Relaxed structures: Sr2HfRuO6

In Sr2HfRuO6, every Ru atom was replaced by Ti, Nb or Ta. Each began in the structure of Sr2HfRuO6, and the atoms and the lattice relaxed within its symmetry.

Sr2HfRuO6 (P4/mmm), unstable to distortion according to a learned potential, relaxed in PBEsol (Quantum ESPRESSO):
{"group": "P4/mmm", "cell": {"a": 5.671, "c": 3.967}, "sites": [["Hf", "1c", 0.5, 0.5, 0], ["O", "1b", 0, 0, 0.5], ["O", "1d", 0.5, 0.5, 0.5], ["O", "4j", 0.2458, 0.2458, 0], ["Ru", "1a", 0, 0, 0], ["Sr", "2e", 0, 0.5, 0.5]]}
